Crystal record: TiHfS4 (P3m1)

This crystal was derived from TiSnS4 (P3m1; itself made from SnS2 by substitution) by replacing Sn by Hf.

Method
VASP relaxed the cell in PBE+D3(BJ), with PBE PAW potentials (S, Ti_sv, Hf_pv), a 450 eV cutoff, Gaussian smearing of 0.1 eV. A copy was also relaxed with the machine-learned potential PET-OMAD-S+D3(BJ).

Computing times, on virtual CPUs of a shared server
Method | k-points | One run
PBE+D3(BJ) (VASP) | 11×11×3 | 85 s on 1 CPU
PET-OMAD-S+D3(BJ) | n/a | 1.4 s on 1 CPU
One run is the wall time to compute the 6-atom cell from scratch, at fixed geometry with those k-points, plus any analysis of its bands, orbitals and charges, which differs between methods.

The formation energy's elemental references include the S8 molecule.

Structure
data_TiHfS4
_symmetry_space_group_name_H-M 'P3m1'
_symmetry_Int_Tables_number 156
_cell_length_a 3.495
_cell_length_b 3.495
_cell_length_c 11.475
_cell_angle_alpha 90
_cell_angle_beta 90
_cell_angle_gamma 120
loop_
_atom_site_label
_atom_site_fract_x
_atom_site_fract_y
_atom_site_fract_z
S1 0.6667 0.3333 0.2446
S2 0.3333 0.6667 0.7553
S3 0 0 0.9945
S4 0 0 0.506
Ti1 0.6667 0.3333 0.8745
Hf1 0.3333 0.6667 0.3751

Hf has 6 S at 2.51 to 2.52 Å; Ti has 6 S at 2.44 Å.

Properties
Band gap (eV): PBE+D3(BJ) gives 0.29
Formation energy (eV/atom): PBE+D3(BJ) gives −1.521, PET-OMAD-S+D3(BJ) gives −1.564
Volume per atom (Å³): PBE+D3(BJ) gives 20.23, PET-OMAD-S+D3(BJ) gives 18.91
Bulk modulus (GPa): PET-OMAD-S+D3(BJ) gives 47

mBJ in the program VASP has no result, as it failed a test of convergence.

Stability
At 0 K, PET-OMAD-S+D3(BJ) finds no imaginary vibration in a supercell of 24 atoms.